Relaxed structures: HfSeTe

The amount of Cl in a sheet of HfSeTe was varied, by putting it in place of one Te atom in cells of 36, 21 and 12 atoms. In each cell the atoms and the in-plane lattice relaxed.

A sheet of HfSeTe, relaxed in PBE (VASP):
3
Lattice="3.8687 0 0 -1.9343 3.3504 0 0 0 16.3792" pbc="T T F"
Se 0 0 6.526
Hf 0 2.234 8.002
Te 1.934 1.117 9.86

Cl substituting for Te in a sheet of HfSeTe, 8.33% Cl, relaxed in PBE (VASP):
36
Lattice="0 13.3475 0 -11.5593 -6.6738 0 0 0 16.3792" pbc="T T F"
Se -9.633 -3.338 6.507
Se -5.752 -3.321 6.507
Se -7.699 0 6.548
Se -3.857 0.007 6.548
Se 0.001 0 6.507
Se -9.633 3.305 6.507
Se -5.784 3.33 6.548
Se -1.954 3.353 6.507
Se -7.707 6.674 6.507
Se -3.849 6.68 6.548
Se -0.008 6.674 6.548
Se -1.923 10.004 6.548
Hf -7.629 -4.404 7.943
Hf -0.077 2.269 7.943
Hf -9.633 5.472 7.943
Hf -9.633 -1.138 8.02
Hf -5.752 -1.092 8.049
Hf -1.905 -1.1 8.02
Hf -7.703 2.191 8.049
Hf -3.884 2.239 8.049
Hf -5.802 5.574 8.02
Hf -1.954 5.581 8.049
Hf -3.822 8.913 8.049
Hf -0.003 8.864 8.049
Cl -9.633 -5.561 9.349
Te -11.549 -2.282 9.874
Te -7.717 -2.282 9.874
Te -3.831 -2.212 9.9
Te -9.633 1.087 9.9
Te -5.78 1.112 9.924
Te -1.872 1.132 9.874
Te -11.515 4.487 9.874
Te -7.751 4.487 9.874
Te -3.875 4.462 9.9
Te -5.835 7.806 9.874
Te -1.927 7.786 9.924

Cl substituting for Te in a sheet of HfSeTe, 14.3% Cl, relaxed in PBE (VASP):
21
Lattice="-9.5835 3.3198 0 1.9167 -9.9595 0 0 0 16.3792" pbc="T T F"
Se -7.666 -6.637 6.519
Se -3.836 -6.64 6.519
Se -0.017 -6.621 6.522
Se -5.748 -3.322 6.519
Se -1.892 -3.314 6.522
Se -7.675 -0.024 6.522
Se -3.833 0 6.537
Hf -1.98 -7.755 8.05
Hf -7.742 -4.369 7.978
Hf -3.746 -4.39 7.978
Hf -5.711 -1.157 8.05
Hf -1.893 -1.048 8.05
Hf -7.679 2.12 7.978
Hf 0 -4.426 8.081
Cl -5.75 -5.533 9.387
Te 0.031 -8.838 9.913
Te -1.971 -5.507 9.921
Te -7.662 -2.273 9.921
Te -3.836 -2.247 9.913
Te 0.049 -2.179 9.921
Te -5.778 1.126 9.913

Cl substituting for Te in a sheet of HfSeTe, 25% Cl, relaxed in PBE (VASP):
12
Lattice="7.6162 0 0 -3.8081 6.5958 0 0 0 16.3792" pbc="T T F"
Se 0.009 0.005 6.535
Se 3.799 0.005 6.535
Se -1.904 3.298 6.496
Se 1.904 3.287 6.535
Hf -0.031 2.217 8.034
Hf 3.839 2.217 8.034
Hf -1.904 5.461 8.034
Hf 1.904 5.496 8.052
Cl 1.904 1.099 9.498
Te 5.712 1.111 9.933
Te -0.01 4.391 9.933
Te 3.819 4.391 9.933
